Relaxed structures: GeSi4C5

In GeSi4C5, one Ge atom in 4 was replaced by Ga, In or Sb. All runs used one cell of 40 atoms, in which the atoms and the lattice relaxed.

Ga substituting for Ge in GeSi4C5 (I-4), 1 in 4, relaxed in PBEsol (GPAW) (doubtful):
{"group": "I-4", "cell": {"a": 9.871, "c": 8.826}, "sites": [["C", "8g", 0.0505, 0.345, 0.3812], ["C", "8g", 0.0512, 0.8449, 0.6302], ["C", "8g", 0.0515, 0.3446, 0.8798], ["C", "8g", 0.0524, 0.8406, 0.134], ["C", "8g", 0.2489, 0.7503, 0.8758], ["Ga", "2a", 0, 0, 0], ["Ge", "2b", 0, 0, 0.5], ["Ge", "2c", 0, 0.5, 0.25], ["Ge", "2d", 0, 0.5, 0.75], ["Si", "8g", 0.1003, 0.7013, 0.0013], ["Si", "8g", 0.1004, 0.2007, 0.25], ["Si", "8g", 0.1018, 0.7008, 0.5006], ["Si", "8g", 0.1019, 0.1999, 0.7503]]}

In substituting for Ge in GeSi4C5 (I-4), 1 in 4, relaxed in PBEsol (GPAW):
{"group": "I-4", "cell": {"a": 9.909, "c": 8.859}, "sites": [["C", "8g", 0.0489, 0.3455, 0.3825], ["C", "8g", 0.0513, 0.845, 0.6301], ["C", "8g", 0.0519, 0.3442, 0.8792], ["C", "8g", 0.0552, 0.8325, 0.1413], ["C", "8g", 0.2474, 0.751, 0.8772], ["Ge", "2b", 0, 0, 0.5], ["Ge", "2c", 0, 0.5, 0.25], ["Ge", "2d", 0, 0.5, 0.75], ["In", "2a", 0, 0, 0], ["Si", "8g", 0.0997, 0.6994, 0.0016], ["Si", "8g", 0.1009, 0.202, 0.2522], ["Si", "8g", 0.1028, 0.701, 0.5011], ["Si", "8g", 0.1029, 0.2013, 0.7478]]}

Sb substituting for Ge in GeSi4C5 (I-4), 1 in 4, relaxed in PBEsol (GPAW) (doubtful):
{"group": "I-4", "cell": {"a": 9.879, "c": 8.885}, "sites": [["C", "8g", 0.0499, 0.3453, 0.3811], ["C", "8g", 0.0512, 0.8449, 0.6299], ["C", "8g", 0.0516, 0.3444, 0.8799], ["C", "8g", 0.0536, 0.8374, 0.137], ["C", "8g", 0.2488, 0.7508, 0.8761], ["Ge", "2b", 0, 0, 0.5], ["Ge", "2c", 0, 0.5, 0.25], ["Ge", "2d", 0, 0.5, 0.75], ["Sb", "2a", 0, 0, 0], ["Si", "8g", 0.1012, 0.6973, 0.9995], ["Si", "8g", 0.1016, 0.2032, 0.7469], ["Si", "8g", 0.1019, 0.7006, 0.5006], ["Si", "8g", 0.1028, 0.2022, 0.2534]]}
